Relaxed structures: AgAuGa2Se4

In AgAuGa2Se4, every Ga atom was replaced by Al or In. Each began in the structure of AgAuGa2Se4, and the atoms and the lattice relaxed within its symmetry.

AgAuGa2Se4 (I-4), relaxed in r2SCAN (our DFT code):
{"group": "I-4", "cell": {"a": 5.96, "c": 11.115}, "sites": [["Ag", "2a", 0, 0, 0], ["Au", "2d", 0, 0.5, 0.75], ["Ga", "2b", 0, 0, 0.5], ["Ga", "2c", 0, 0.5, 0.25], ["Se", "8g", 0.2216, 0.2482, 0.3741]]}

AgAuGa2Se4 (I-4), relaxed in r2SCAN+D3(BJ) (our DFT code):
{"group": "I-4", "cell": {"a": 5.932, "c": 11.038}, "sites": [["Ag", "2a", 0, 0, 0], ["Au", "2d", 0, 0.5, 0.75], ["Ga", "2b", 0, 0, 0.5], ["Ga", "2c", 0, 0.5, 0.25], ["Se", "8g", 0.222, 0.2484, 0.3742]]}

AgAuGa2Se4 (I-4), relaxed in HISS (our DFT code):
{"group": "I-4", "cell": {"a": 5.941, "c": 11.08}, "sites": [["Ag", "2a", 0, 0, 0], ["Au", "2d", 0, 0.5, 0.75], ["Ga", "2b", 0, 0, 0.5], ["Ga", "2c", 0, 0.5, 0.25], ["Se", "8g", 0.2183, 0.2477, 0.3739]]}

AgAuGa2Se4 (I-4), relaxed in optB88-vdW (SIESTA):
{"group": "I-4", "cell": {"a": 6.1, "c": 11.263}, "sites": [["Ag", "2a", 0, 0, 0], ["Au", "2d", 0, 0.5, 0.75], ["Ga", "2b", 0, 0, 0.5], ["Ga", "2c", 0, 0.5, 0.25], ["Se", "8g", 0.2229, 0.2498, 0.3749]]}

AgAuAl2Se4 (I-4), unstable to distortion according to a learned potential, relaxed in PBEsol (our DFT code):
{"group": "I-4", "cell": {"a": 5.867, "c": 11.12}, "sites": [["Ag", "2a", 0, 0, 0], ["Al", "2b", 0, 0, 0.5], ["Al", "2c", 0, 0.5, 0.25], ["Au", "2d", 0, 0.5, 0.75], ["Se", "8g", 0.2227, 0.2491, 0.3745]]}

AgAuAl2Se4 (I-4), unstable to distortion according to a learned potential, relaxed in r2SCAN+D3(BJ) (our DFT code):
{"group": "I-4", "cell": {"a": 5.917, "c": 10.97}, "sites": [["Ag", "2a", 0, 0, 0], ["Al", "2b", 0, 0, 0.5], ["Al", "2c", 0, 0.5, 0.25], ["Au", "2d", 0, 0.5, 0.75], ["Se", "8g", 0.2164, 0.2488, 0.3744]]}

AgAuAl2Se4 (I-4), unstable to distortion according to a learned potential, relaxed in HISS (our DFT code):
{"group": "I-4", "cell": {"a": 5.928, "c": 11.041}, "sites": [["Ag", "2a", 0, 0, 0], ["Al", "2b", 0, 0, 0.5], ["Al", "2c", 0, 0.5, 0.25], ["Au", "2d", 0, 0.5, 0.75], ["Se", "8g", 0.2139, 0.248, 0.374]]}

AgAuAl2Se4 (I-4), unstable to distortion according to a learned potential, relaxed in HSE06 (our DFT code):
{"group": "I-4", "cell": {"a": 5.948, "c": 11.09}, "sites": [["Ag", "2a", 0, 0, 0], ["Al", "2b", 0, 0, 0.5], ["Al", "2c", 0, 0.5, 0.25], ["Au", "2d", 0, 0.5, 0.75], ["Se", "8g", 0.2152, 0.2481, 0.374]]}

AgAuAl2Se4 (I-4), unstable to distortion according to a learned potential, relaxed in optB88-vdW (SIESTA):
{"group": "I-4", "cell": {"a": 6.072, "c": 11.097}, "sites": [["Ag", "2a", 0, 0, 0], ["Al", "2b", 0, 0, 0.5], ["Al", "2c", 0, 0.5, 0.25], ["Au", "2d", 0, 0.5, 0.75], ["Se", "8g", 0.2148, 0.2504, 0.3752]]}

AgAuIn2Se4 (I-4), unstable to distortion according to a learned potential, relaxed in PBEsol (our DFT code):
{"group": "I-4", "cell": {"a": 6.036, "c": 11.939}, "sites": [["Ag", "2a", 0, 0, 0], ["Au", "2d", 0, 0.5, 0.75], ["In", "2b", 0, 0, 0.5], ["In", "2c", 0, 0.5, 0.25], ["Se", "8g", 0.2463, 0.2516, 0.8742]]}

AgAuIn2Se4 (I-4), unstable to distortion according to a learned potential, relaxed in r2SCAN+D3(BJ) (our DFT code):
{"group": "I-4", "cell": {"a": 6.076, "c": 11.874}, "sites": [["Ag", "2a", 0, 0, 0], ["Au", "2d", 0, 0.5, 0.75], ["In", "2b", 0, 0, 0.5], ["In", "2c", 0, 0.5, 0.25], ["Se", "8g", 0.2481, 0.7519, 0.6259]]}

AgAuIn2Se4 (I-4), unstable to distortion according to a learned potential, relaxed in HISS (our DFT code):
{"group": "I-4", "cell": {"a": 6.086, "c": 11.875}, "sites": [["Ag", "2a", 0, 0, 0], ["Au", "2d", 0, 0.5, 0.75], ["In", "2b", 0, 0, 0.5], ["In", "2c", 0, 0.5, 0.25], ["Se", "8g", 0.2418, 0.2474, 0.3738]]}

AgAuIn2Se4 (I-4), unstable to distortion according to a learned potential, relaxed in HSE06 (our DFT code):
{"group": "I-4", "cell": {"a": 6.11, "c": 11.969}, "sites": [["Ag", "2a", 0, 0, 0], ["Au", "2d", 0, 0.5, 0.75], ["In", "2b", 0, 0, 0.5], ["In", "2c", 0, 0.5, 0.25], ["Se", "8g", 0.2442, 0.2475, 0.3738]]}

AgAuIn2Se4 (I-4), unstable to distortion according to a learned potential, relaxed in optB88-vdW (SIESTA):
{"group": "I-4", "cell": {"a": 6.22, "c": 12.148}, "sites": [["Ag", "2a", 0, 0, 0], ["Au", "2d", 0, 0.5, 0.75], ["In", "2b", 0, 0, 0.5], ["In", "2c", 0, 0.5, 0.25], ["Se", "8g", 0.2485, 0.2495, 0.3748]]}

AgAuAl2Se4 (I-4), held on the lattice of AgAuGa2Se4, relaxed in r2SCAN (our DFT code):
{"group": "I-4", "cell": {"a": 5.961, "c": 11.118}, "sites": [["Ag", "2a", 0, 0, 0], ["Al", "2b", 0, 0, 0.5], ["Al", "2c", 0, 0.5, 0.25], ["Au", "2d", 0, 0.5, 0.75], ["Se", "8g", 0.2154, 0.2485, 0.3742]]}

AgAuAl2Se4 (I-4), held on the lattice of AgAuGa2Se4, relaxed in PBEsol (our DFT code):
{"group": "I-4", "cell": {"a": 5.882, "c": 11.196}, "sites": [["Ag", "2a", 0, 0, 0], ["Al", "2b", 0, 0, 0.5], ["Al", "2c", 0, 0.5, 0.25], ["Au", "2d", 0, 0.5, 0.75], ["Se", "8g", 0.2226, 0.249, 0.3745]]}

AgAuAl2Se4 (I-4), held on the lattice of AgAuGa2Se4, relaxed in r2SCAN+D3(BJ) (our DFT code):
{"group": "I-4", "cell": {"a": 5.932, "c": 11.038}, "sites": [["Ag", "2a", 0, 0, 0], ["Al", "2b", 0, 0, 0.5], ["Al", "2c", 0, 0.5, 0.25], ["Au", "2d", 0, 0.5, 0.75], ["Se", "8g", 0.216, 0.2487, 0.3743]]}

AgAuAl2Se4 (I-4), held on the lattice of AgAuGa2Se4, relaxed in HISS (our DFT code):
{"group": "I-4", "cell": {"a": 5.942, "c": 11.081}, "sites": [["Ag", "2a", 0, 0, 0], ["Al", "2b", 0, 0, 0.5], ["Al", "2c", 0, 0.5, 0.25], ["Au", "2d", 0, 0.5, 0.75], ["Se", "8g", 0.2135, 0.2479, 0.3739]]}

AgAuAl2Se4 (I-4), held on the lattice of AgAuGa2Se4, relaxed in HSE06 (our DFT code):
{"group": "I-4", "cell": {"a": 5.967, "c": 11.176}, "sites": [["Ag", "2a", 0, 0, 0], ["Al", "2b", 0, 0, 0.5], ["Al", "2c", 0, 0.5, 0.25], ["Au", "2d", 0, 0.5, 0.75], ["Se", "8g", 0.2147, 0.248, 0.374]]}

AgAuAl2Se4 (I-4), held on the lattice of AgAuGa2Se4, relaxed in optB88-vdW (SIESTA):
{"group": "I-4", "cell": {"a": 6.1, "c": 11.266}, "sites": [["Ag", "2a", 0, 0, 0], ["Al", "2b", 0, 0, 0.5], ["Al", "2c", 0, 0.5, 0.25], ["Au", "2d", 0, 0.5, 0.75], ["Se", "8g", 0.2141, 0.2502, 0.3751]]}
